Relaxed structures: AuNiBi

In AuNiBi, one Ni atom in 8 was replaced by Al, Zn or Ag. All runs used one cell of 24 atoms, in which the atoms and the lattice relaxed.

AuNiBi (F-43m), relaxed in r2SCAN (VASP):
{"group": "F-43m", "cell": {"a": 6.194}, "sites": [["Au", "4d", 0.25, 0.25, 0.75], ["Bi", "4c", 0.25, 0.25, 0.25], ["Ni", "4a", 0, 0, 0]]}

AuNiBi (F-43m), relaxed in PBEsol (GPAW):
{"group": "F-43m", "cell": {"a": 6.152}, "sites": [["Au", "4d", 0.25, 0.25, 0.75], ["Bi", "4c", 0.25, 0.25, 0.25], ["Ni", "4a", 0, 0, 0]]}

Al substituting for Ni in AuNiBi (F-43m), 1 in 8, relaxed in r2SCAN (VASP):
{"group": "F-43m", "cell": {"a": 12.467}, "sites": [["Al", "4a", 0, 0, 0], ["Au", "16e", 0.1213, 0.1213, 0.1213], ["Au", "16e", 0.1231, 0.1231, 0.6231], ["Bi", "16e", 0.1246, 0.1246, 0.3754], ["Bi", "16e", 0.1338, 0.1338, 0.8662], ["Ni", "4b", 0, 0, 0.5], ["Ni", "24g", 0.0046, 0.25, 0.25]]}

Al substituting for Ni in AuNiBi (F-43m), 1 in 8, relaxed in PBEsol (GPAW):
{"group": "F-43m", "cell": {"a": 12.386}, "sites": [["Al", "4a", 0, 0, 0], ["Au", "16e", 0.1218, 0.1218, 0.1218], ["Au", "16e", 0.1233, 0.1233, 0.6233], ["Bi", "16e", 0.1245, 0.1245, 0.3755], ["Bi", "16e", 0.1342, 0.1342, 0.8658], ["Ni", "4b", 0, 0, 0.5], ["Ni", "24g", 0.0047, 0.25, 0.25]]}

Zn substituting for Ni in AuNiBi (F-43m), 1 in 8, relaxed in r2SCAN (VASP):
{"group": "F-43m", "cell": {"a": 12.451}, "sites": [["Au", "16e", 0.1239, 0.1239, 0.6239], ["Au", "16e", 0.1247, 0.1247, 0.1247], ["Bi", "16e", 0.1244, 0.1244, 0.3756], ["Bi", "16e", 0.1318, 0.1318, 0.8682], ["Ni", "4b", 0, 0, 0.5], ["Ni", "24g", 0.0031, 0.25, 0.25], ["Zn", "4a", 0, 0, 0]]}

Zn substituting for Ni in AuNiBi (F-43m), 1 in 8, relaxed in PBEsol (GPAW):
{"group": "F-43m", "cell": {"a": 12.366}, "sites": [["Au", "16e", 0.124, 0.124, 0.624], ["Au", "16e", 0.1245, 0.1245, 0.1245], ["Bi", "16e", 0.1245, 0.1245, 0.3755], ["Bi", "16e", 0.1318, 0.1318, 0.8682], ["Ni", "4b", 0, 0, 0.5], ["Ni", "24g", 0.0031, 0.25, 0.25], ["Zn", "4a", 0, 0, 0]]}

Ag substituting for Ni in AuNiBi (F-43m), 1 in 8, relaxed in r2SCAN (VASP):
{"group": "F-43m", "cell": {"a": 12.493}, "sites": [["Ag", "4a", 0, 0, 0], ["Au", "16e", 0.1243, 0.1243, 0.6243], ["Au", "16e", 0.1304, 0.1304, 0.1304], ["Bi", "16e", 0.1235, 0.1235, 0.3765], ["Bi", "16e", 0.1325, 0.1325, 0.8675], ["Ni", "4b", 0, 0, 0.5], ["Ni", "24g", 0.0017, 0.25, 0.25]]}

Ag substituting for Ni in AuNiBi (F-43m), 1 in 8, relaxed in PBEsol (GPAW):
{"group": "F-43m", "cell": {"a": 12.403}, "sites": [["Ag", "4a", 0, 0, 0], ["Au", "16e", 0.1242, 0.1242, 0.6242], ["Au", "16e", 0.1298, 0.1298, 0.1298], ["Bi", "16e", 0.1237, 0.1237, 0.3763], ["Bi", "16e", 0.1321, 0.1321, 0.8679], ["Ni", "4b", 0, 0, 0.5], ["Ni", "24g", 0.0016, 0.25, 0.25]]}
